Computed properties of La8Sc2Sb2SeS3 (C2/m)

La8Sc2Sb2SeS3 was derived from La4BiSbSe2 (P2/m) by replacing Bi by Al, then replacing 75% of the Se by S in an ordered pattern, then replacing Al by Sc.

r2SCAN: meta-GGA DFT, gave the structure
HSE06: hybrid DFT, relaxed for itself
PBEsol: plane-wave DFT, relaxed for itself

Computing times, on virtual CPUs of a shared AMD EPYC server
Method | k-points | One run
r2SCAN | 4×4×4 | 1.8 min on 2 CPUs
PBEsol | 4×4×4 | 2 min on 1 CPU
HSE06 | 4×4×4 | 84 s on 8 CPUs
HISS | 4×4×4 | 91 s on 8 CPUs
One run is the wall time to compute the 16-atom cell from scratch, at fixed geometry with those k-points, plus any analysis of its bands, orbitals and charges, which differs between methods.

The cell's proportions changed by 30% as it relaxed. A machine-learned potential finds that this structure, once disturbed, distorts and gains at least 72 meV per atom. The formation energy's elemental references include the S8 molecule. HSE06 tends to make a metal's bands too wide and its moments too large, so a GGA is often nearer to measurement. The density of states is a broadened average over interpolated bands, and can be 20% or more from the value at the Fermi level itself.

The crystal is monoclinic, C2/m (No. 12), with a = 13.726 Å, b = 8.456 Å, c = 9.278 Å, β = 117.0°. Its sites are S 4f (1/4, 1/4, 1/2), 2c (0, 0, 1/2); Se 2d (0, 1/2, 1/2); Sb 4e (1/4, 1/4, 0); La 4i (0.2332, 0, 0.721), 4i (0.2621, 0, 0.274), 8j (0.0137, 0.245, 0.285); Sc 2a (0, 0, 0), 2b (0, 1/2, 0).

At 0 K, the machine-learned potential PET-OMat-S finds it unstable, with imaginary vibration at the zone centre (down to 109i cm⁻¹).

Formation energy (eV/atom): r2SCAN gives −1.299, HSE06 gives −1.269, PBEsol gives −1.145
Volume per atom (Å³): r2SCAN gives 30.00, HSE06 gives 29.80, PBEsol gives 28.43
Density of states within 0.4 eV of E_F (states/eV per atom): r2SCAN gives 0.98, HSE06 gives 0.65, PBEsol gives 1.11

It has no band gap in r2SCAN, and the states at the Fermi level are mainly La d and Sc d. It has none in HSE06 or HISS either.